Relaxed structures: Ta2Nb2WC5

In Ta2Nb2WC5, every C atom was replaced by B, Si, P or Ge. Each began in the structure of Ta2Nb2WC5, and the atoms and the lattice relaxed within its symmetry.

Ta2Nb2WC5 (R-3m), relaxed in PBE (CP2K):
{"group": "R-3m", "cell": {"a": 3.152, "c": 38.559}, "sites": [["C", "3b", 0, 0, 0.5], ["C", "6c", 0, 0, 0.0981], ["C", "6c", 0, 0, 0.3012], ["Nb", "6c", 0, 0, 0.2003], ["Ta", "6c", 0, 0, 0.3989], ["W", "3a", 0, 0, 0]]}

Ta2Nb2WB5 (R-3m), relaxed in PBE (CP2K):
{"group": "R-3m", "cell": {"a": 3.23, "c": 39.673}, "sites": [["B", "3b", 0, 0, 0.5], ["B", "6c", 0, 0, 0.0988], ["B", "6c", 0, 0, 0.3017], ["Nb", "6c", 0, 0, 0.2006], ["Ta", "6c", 0, 0, 0.3985], ["W", "3a", 0, 0, 0]]}

Ta2Nb2WSi5 (R-3m), unstable to distortion according to a learned potential, relaxed in PBE (CP2K):
{"group": "R-3m", "cell": {"a": 3.624, "c": 44.23}, "sites": [["Nb", "6c", 0, 0, 0.2012], ["Si", "3b", 0, 0, 0.5], ["Si", "6c", 0, 0, 0.0987], ["Si", "6c", 0, 0, 0.3021], ["Ta", "6c", 0, 0, 0.3989], ["W", "3a", 0, 0, 0]]}

Ta2Nb2WP5 (R-3m), unstable to distortion according to a learned potential, relaxed in PBE (CP2K):
{"group": "R-3m", "cell": {"a": 3.585, "c": 43.576}, "sites": [["Nb", "6c", 0, 0, 0.2038], ["P", "3b", 0, 0, 0.5], ["P", "6c", 0, 0, 0.0984], ["P", "6c", 0, 0, 0.3013], ["Ta", "6c", 0, 0, 0.4021], ["W", "3a", 0, 0, 0]]}

Ta2Nb2WGe5 (R-3m), unstable to distortion according to a learned potential, relaxed in PBE (CP2K):
{"group": "R-3m", "cell": {"a": 3.713, "c": 45.311}, "sites": [["Ge", "3b", 0, 0, 0.5], ["Ge", "6c", 0, 0, 0.0988], ["Ge", "6c", 0, 0, 0.3016], ["Nb", "6c", 0, 0, 0.2011], ["Ta", "6c", 0, 0, 0.3991], ["W", "3a", 0, 0, 0]]}

Ta2Nb2WB5 (R-3m), held on the lattice of Ta2Nb2WC5, relaxed in PBEsol (Quantum ESPRESSO):
{"group": "R-3m", "cell": {"a": 3.129, "c": 38.261}, "sites": [["B", "3b", 0, 0, 0.5], ["B", "6c", 0, 0, 0.0994], ["B", "6c", 0, 0, 0.3014], ["Nb", "6c", 0, 0, 0.2004], ["Ta", "6c", 0, 0, 0.3989], ["W", "3a", 0, 0, 0]]}

Ta2Nb2WB5 (R-3m), held on the lattice of Ta2Nb2WC5, relaxed in PBE (CP2K):
{"group": "R-3m", "cell": {"a": 3.152, "c": 38.561}, "sites": [["B", "3b", 0, 0, 0.5], ["B", "6c", 0, 0, 0.0991], ["B", "6c", 0, 0, 0.3015], ["Nb", "6c", 0, 0, 0.2005], ["Ta", "6c", 0, 0, 0.3987], ["W", "3a", 0, 0, 0]]}
